Relaxed structures: CrPdOSe

A uniaxial stress strained CrPdOSe along [001]. Positive strain is tensile. Indices refer to the conventional cell of the ordered crystal (Cm). The atoms and the rest of the lattice relaxed, so that the only stress is the imposed one.

CrPdOSe (Pm), -0.8% uniaxial strain along [001], spin-polarized, relaxed in LDA (Quantum ESPRESSO):
{"group": "Pm", "cell": {"a": 5.137, "b": 3.054, "c": 7.076, "beta": 102.91}, "sites": [["Cr", "1a", 0.4869, 0, 0.4508], ["Cr", "1b", 0.9868, 0.5, 0.4508], ["O", "1a", 0.1063, 0, 0.3249], ["O", "1b", 0.6063, 0.5, 0.3249], ["Pd", "1a", 0.009, 0, 0.0307], ["Pd", "1b", 0.5092, 0.5, 0.0307], ["Se", "1a", 0.8978, 0, 0.6936], ["Se", "1b", 0.3978, 0.5, 0.6936]]}

CrPdOSe (Pm), +0.8% uniaxial strain along [001], spin-polarized, relaxed in LDA (Quantum ESPRESSO):
{"group": "Pm", "cell": {"a": 5.113, "b": 3.028, "c": 7.19, "beta": 103.82}, "sites": [["Cr", "1a", 0.4861, 0, 0.4514], ["Cr", "1b", 0.9862, 0.5, 0.4514], ["O", "1a", 0.1024, 0, 0.3235], ["O", "1b", 0.6026, 0.5, 0.3236], ["Pd", "1a", 0.0093, 0, 0.0302], ["Pd", "1b", 0.5097, 0.5, 0.0303], ["Se", "1a", 0.9019, 0, 0.6948], ["Se", "1b", 0.4018, 0.5, 0.6949]]}

CrPdOSe (Pm), +1.6% uniaxial strain along [001], spin-polarized, relaxed in LDA (Quantum ESPRESSO):
{"group": "Pm", "cell": {"a": 5.105, "b": 3.015, "c": 7.247, "beta": 104.33}, "sites": [["Cr", "1a", 0.4863, 0, 0.4516], ["Cr", "1b", 0.986, 0.5, 0.4516], ["O", "1a", 0.1007, 0, 0.3229], ["O", "1b", 0.6006, 0.5, 0.3228], ["Pd", "1a", 0.0088, 0, 0.0301], ["Pd", "1b", 0.5087, 0.5, 0.0301], ["Se", "1a", 0.9044, 0, 0.6954], ["Se", "1b", 0.4044, 0.5, 0.6954]]}

CrPdOSe (Pm), +1.6% uniaxial strain along [001], other dimensions held, spin-polarized, relaxed in LDA (Quantum ESPRESSO):
{"group": "Cm", "cell": {"a": 5.131, "b": 3.041, "c": 7.25, "beta": 103.67}, "sites": [["Cr", "2a", 0.0132, 0.5, 0.5486], ["O", "2a", 0.3971, 0.5, 0.6762], ["Pd", "2a", 0.4918, 0.5, 0.9698], ["Se", "2a", 0.0978, 0, 0.3053]]}
